Relaxed structures: CoGa2

Films of CoGa2 with (010) faces were cut to different thicknesses. Each has the bulk's composition, and bare surfaces. The in-plane lattice was held at the bulk's, and all atoms relaxed.

CoGa2 (Fddd), relaxed in PBEsol:
{"group": "Fddd", "origin": 2, "cell": {"a": 4.719, "b": 8.692, "c": 16.061}, "sites": [["Co", "16g", 0.125, 0.125, 0.4949], ["Ga", "16f", 0.125, 0.2798, 0.625], ["Ga", "16g", 0.125, 0.125, 0.0319]]}

The (010) surface of CoGa2 (Fddd), 4.3 Å film, relaxed in r2SCAN:
12
Lattice="4.7218 0 0 -2.3609 8.1057 0 0 0 16.8202" pbc="T T F"
Ga 1.18 4.053 6.652
Ga 2.367 1.678 7.152
Ga -0.006 6.427 7.152
Co 0.073 2.214 7.507
Co 2.288 5.891 7.507
Ga 0 0 8.254
Ga -1.18 4.053 8.566
Co 3.469 1.839 9.313
Co -1.108 6.267 9.313
Ga 1.175 2.375 9.668
Ga 1.186 5.731 9.668
Ga 2.361 0 10.168

The (010) surface of CoGa2 (Fddd), 4.3 Å film, relaxed in PBEsol:
12
Lattice="4.7188 0 0 -2.3594 8.0303 0 0 0 16.8202" pbc="T T F"
Ga 1.18 4.015 6.665
Ga 2.358 1.549 7.181
Ga 0.001 6.481 7.181
Co 0.073 2.167 7.484
Co 2.287 5.863 7.484
Ga 0 0 8.386
Ga -1.18 4.015 8.434
Co 3.467 1.848 9.336
Co -1.107 6.182 9.336
Ga 1.181 2.466 9.639
Ga 1.179 5.565 9.639
Ga 2.359 0 10.155

The (010) surface of CoGa2 (Fddd), 6.5 Å film, relaxed in r2SCAN:
18
Lattice="4.7218 0 0 -2.3609 8.1057 0 0 0 18.9907" pbc="T T F"
Ga 1.18 4.053 6.577
Ga 2.512 1.622 7.185
Ga -0.151 6.483 7.185
Co 0.17 2.15 7.403
Co 2.191 5.956 7.403
Ga -1.18 4.053 8.131
Ga 0 0 8.41
Co 3.541 1.933 9.495
Ga 1.18 2.333 9.495
Ga 1.18 5.773 9.495
Co -1.18 6.172 9.495
Ga 2.361 0 10.58
Ga -1.18 4.053 10.86
Co 2.191 2.15 11.587
Co 0.17 5.956 11.587
Ga -0.151 1.622 11.806
Ga 2.512 6.483 11.806
Ga 1.18 4.053 12.414

The (010) surface of CoGa2 (Fddd), 6.5 Å film, relaxed in PBEsol:
18
Lattice="4.7188 0 0 -2.3594 8.0303 0 0 0 18.9907" pbc="T T F"
Ga 1.18 4.015 6.598
Ga 2.492 1.52 7.231
Ga -0.132 6.511 7.231
Co 0.161 2.114 7.413
Co 2.199 5.917 7.413
Ga -1.18 4.015 8.111
Ga 0 0 8.511
Co 3.539 1.922 9.495
Ga 1.18 2.432 9.495
Ga 1.18 5.598 9.495
Co -1.18 6.108 9.495
Ga 2.359 0 10.48
Ga -1.18 4.015 10.88
Co 2.199 2.114 11.578
Co 0.161 5.917 11.578
Ga -0.132 1.52 11.759
Ga 2.492 6.511 11.759
Ga 1.18 4.015 12.392

The (010) surface of CoGa2 (Fddd), 8.7 Å film, relaxed in r2SCAN:
24
Lattice="4.7218 0 0 -2.3609 8.1057 0 0 0 21.1613" pbc="T T F"
Ga 1.18 4.053 6.554
Ga 2.533 1.61 7.138
Ga -0.172 6.496 7.138
Co 0.197 2.157 7.41
Co 2.164 5.949 7.41
Ga -1.18 4.053 8.097
Ga 0 0 8.404
Co 3.616 1.94 9.482
Ga 1.274 2.393 9.494
Ga 1.087 5.712 9.494
Co -1.256 6.165 9.482
Ga 2.361 0 10.351
Ga -1.18 4.053 10.81
Ga -0.093 1.659 11.667
Co 2.286 2.113 11.679
Co 0.075 5.993 11.679
Ga 2.454 6.446 11.667
Ga 1.18 4.053 12.757
Ga 2.361 0 13.064
Co 0.984 1.896 13.751
Co 1.377 6.21 13.751
Ga 3.37 2.443 14.023
Ga -1.009 5.663 14.023
Ga 0 0 14.607

The (010) surface of CoGa2 (Fddd), 8.7 Å film, relaxed in PBEsol:
24
Lattice="4.7188 0 0 -2.3594 8.0303 0 0 0 21.1613" pbc="T T F"
Ga 1.18 4.015 6.577
Ga 2.509 1.514 7.201
Ga -0.149 6.516 7.201
Co 0.189 2.128 7.438
Co 2.17 5.902 7.438
Ga -1.18 4.015 8.09
Ga 0 0 8.48
Co 3.604 1.928 9.488
Ga 1.262 2.484 9.518
Ga 1.097 5.546 9.518
Co -1.245 6.102 9.488
Ga 2.359 0 10.316
Ga -1.18 4.015 10.845
Ga -0.083 1.531 11.643
Ga 2.442 6.499 11.643
Co 2.295 2.087 11.674
Co 0.065 5.944 11.674
Ga 1.18 4.015 12.681
Ga 2.359 0 13.071
Co 0.991 1.887 13.723
Co 1.369 6.144 13.723
Ga 3.39 2.501 13.96
Ga -1.031 5.529 13.96
Ga 0 0 14.584
